Relaxed structures: MnBi2Te4

In a sheet of MnBi2Te4, every Mn atom was replaced by Ni, Cd or Pb. Each began in the structure of MnBi2Te4, and the atoms and the in-plane lattice relaxed within its symmetry.

A sheet of MnBi2Te4, spin-polarized, relaxed in TPSS (VASP):
7
Lattice="4.3201 0 0 -2.1601 3.7414 0 0 0 23.8683" pbc="T T F"
Te 0 0 6.487
Bi 2.16 1.247 8.237
Te 0 2.494 10.402
Mn 0 0 11.934
Te 2.16 1.247 13.466
Bi 0 2.494 15.631
Te 0 0 17.381

A sheet of MnBi2Te4, spin-polarized, relaxed in WC (SIESTA):
7
Lattice="4.2938 0 0 -2.1469 3.7185 0 0 0 23.8683" pbc="T T F"
Te 0 0 6.511
Bi 2.147 1.24 8.274
Te 0 2.479 10.421
Mn 0 0 11.934
Te 2.147 1.24 13.447
Bi 0 2.479 15.594
Te 0 0 17.357

A sheet of NiBi2Te4, relaxed in r2SCAN (VASP):
7
Lattice="4.1563 0 0 -2.0782 3.5995 0 0 0 23.7205" pbc="T T F"
Te 0 0 6.426
Bi 2.078 1.2 8.26
Te 0 2.4 10.556
Ni 0 0 11.86
Te 2.078 1.2 13.165
Bi 0 2.4 15.46
Te 0 0 17.295

A sheet of NiBi2Te4, relaxed in WC (SIESTA):
7
Lattice="4.1413 0 0 -2.0706 3.5864 0 0 0 23.7205" pbc="T T F"
Te 0 0 6.448
Bi 2.071 1.195 8.311
Te 0 2.391 10.576
Ni 0 0 11.86
Te 2.071 1.195 13.144
Bi 0 2.391 15.41
Te 0 0 17.273

A sheet of CdBi2Te4, relaxed in r2SCAN (VASP):
7
Lattice="4.3987 0 0 -2.1994 3.8094 0 0 0 23.9266" pbc="T T F"
Te 0 0 6.503
Bi 2.199 1.27 8.198
Te 0 2.54 10.285
Cd 0 0 11.963
Te 2.199 1.27 13.641
Bi 0 2.54 15.729
Te 0 0 17.424

A sheet of CdBi2Te4, relaxed in PBEsol (VASP):
7
Lattice="4.346 0 0 -2.173 3.7638 0 0 0 23.9266" pbc="T T F"
Te 0 0 6.556
Bi 2.173 1.255 8.258
Te 0 2.509 10.316
Cd 0 0 11.963
Te 2.173 1.255 13.61
Bi 0 2.509 15.668
Te 0 0 17.371

A sheet of CdBi2Te4, relaxed in WC (SIESTA):
7
Lattice="4.3707 0 0 -2.1853 3.7851 0 0 0 23.9266" pbc="T T F"
Te 0 0 6.517
Bi 2.185 1.262 8.243
Te 0 2.523 10.317
Cd 0 0 11.963
Te 2.185 1.262 13.609
Bi 0 2.523 15.683
Te 0 0 17.41

A sheet of PbBi2Te4, relaxed in PBEsol (VASP):
7
Lattice="4.3994 0 0 -2.1997 3.81 0 0 0 24.2701" pbc="T T F"
Te 0 0 6.497
Bi 2.2 1.27 8.176
Te 0 2.54 10.187
Pb 0 0 12.135
Te 2.2 1.27 14.083
Bi 0 2.54 16.094
Te 0 0 17.774

A sheet of PbBi2Te4, relaxed in TPSS (VASP):
7
Lattice="4.4589 0 0 -2.2295 3.8615 0 0 0 24.2701" pbc="T T F"
Te 0 0 6.435
Bi 2.229 1.287 8.118
Te 0 2.574 10.158
Pb 0 0 12.135
Te 2.229 1.287 14.112
Bi 0 2.574 16.152
Te 0 0 17.835

A sheet of PbBi2Te4, relaxed in WC (SIESTA):
7
Lattice="4.4261 0 0 -2.2131 3.8331 0 0 0 24.2701" pbc="T T F"
Te 0 0 6.452
Bi 2.213 1.278 8.155
Te 0 2.555 10.184
Pb 0 0 12.135
Te 2.213 1.278 14.086
Bi 0 2.555 16.115
Te 0 0 17.818

A sheet of CdBi2Te4, held on the lattice of MnBi2Te4, relaxed in r2SCAN (VASP):
7
Lattice="4.3318 0 0 -2.1659 3.7514 0 0 0 23.8683" pbc="T T F"
Te 0 0 6.384
Bi 2.166 1.25 8.114
Te 0 2.501 10.231
Cd 0 0 11.934
Te 2.166 1.25 13.638
Bi 0 2.501 15.754
Te 0 0 17.484

A sheet of CdBi2Te4, held on the lattice of MnBi2Te4, relaxed in PBEsol (VASP):
7
Lattice="4.2589 0 0 -2.1294 3.6883 0 0 0 23.8683" pbc="T T F"
Te 0 0 6.402
Bi 2.129 1.229 8.153
Te 0 2.459 10.25
Cd 0 0 11.934
Te 2.129 1.229 13.618
Bi 0 2.459 15.716
Te 0 0 17.467

A sheet of CdBi2Te4, held on the lattice of MnBi2Te4, relaxed in WC (SIESTA):
7
Lattice="4.2949 0 0 -2.1475 3.7195 0 0 0 23.8683" pbc="T T F"
Te 0 0 6.378
Bi 2.147 1.24 8.146
Te 0 2.48 10.254
Cd 0 0 11.934
Te 2.147 1.24 13.614
Bi 0 2.48 15.723
Te 0 0 17.49
